Orthorhombic Ti2Zn2Sn from first principles

Ti2Zn2Sn was derived from Sc2Zn2Sn (Cmmm) by replacing Sc by Ti.

How was it computed?
r2SCAN: meta-GGA DFT, gave the structure
HSE06: hybrid DFT, relaxed for itself

Computing times, on virtual CPUs of a shared AMD EPYC server
Method | k-points | One run
r2SCAN | 9×9×11 | 52 s on 1 CPU
r2SCAN+rVV10+SOC | 9×9×11 | 94 s on 2 CPUs
HSE06 | 7×7×9 | 69 s on 4 CPUs
HSE03 | 7×7×9 | 55 s on 4 CPUs
PBEsol+DMFT (w2dynamics) | 12×8×8 | not given
One run is the wall time to compute the 5-atom cell from scratch, at fixed geometry with those k-points, plus any analysis of its bands, orbitals and charges, which differs between methods. DMFT's k-points and times are for primitive cells, which can have fewer atoms, and one run covers its bands and all the iterations of its loop.

The plasma energy is the unscreened one, from the bands' slopes on the Fermi surface, which was sampled on a fine grid of its own, and not on the k-mesh. It is not the plasmon's energy, which is shifted by transitions between bands. Among metals that have been measured, Drude fits to optical data mostly come within 10% of such values for simple and noble metals. They are up to about 40% lower for transition metals and their compounds, and lower still for strongly correlated ones. The mean over directions is a root mean square. The resistivity is only the part that phonons cause in a perfect, ordered crystal, by the Boltzmann equation with harmonic phonons and no thermal expansion. In tests, half of 74 compounds measured 1.1 to 2 times r2SCAN's value, or 1.2 to 2.1 times PBEsol's, in part from their defects. A quarter measured more, carbides often several times as much, and a few about a third less than was computed. The mean over directions is the inverse of the mean conductivity, and is near a polycrystal's value. HSE06 tends to make a metal's bands too wide and its moments too large, so a GGA is often nearer to measurement.

Where are the atoms?
The crystal is orthorhombic (Cmmm). Its primitive cell in extended XYZ format, in Å:
5
Lattice="2.1003 -6.5131 0 2.1003 6.5131 0 0 0 3.0191" pbc="T T T"
Ti 2.1 -4.99 0
Ti 2.1 4.99 0
Zn 2.1 -2.664 1.51
Zn 2.1 2.664 1.51
Sn 2.1 0 1.51

What does the calculation predict?
Method | Formation energy (eV/atom) | Volume per atom (Å³) | Resistivity from phonons at 300 K (mean over directions), in μΩ cm | Drude plasma energy (mean over directions), in eV
r2SCAN | −0.256 | 16.52 | 50.6 | 2.85
HSE06 | −0.221 | 16.61 | n/a | n/a

It has no band gap in r2SCAN, and the states at the Fermi level are mainly Ti d. It has none in HSE06 or HSE03 either. Dynamical mean-field theory (PBEsol+DMFT in w2dynamics; U = 3.7 eV and J = 0.57 eV on Ti d) describes the paramagnet at 600 K. Such results depend on U and J. The paramagnet is a Fermi liquid. It has a mass enhancement of 1.3 and no large unscreened d moment.

What is known of its stability?
At 0 K, r2SCAN finds no imaginary vibration in a supercell of 180 atoms.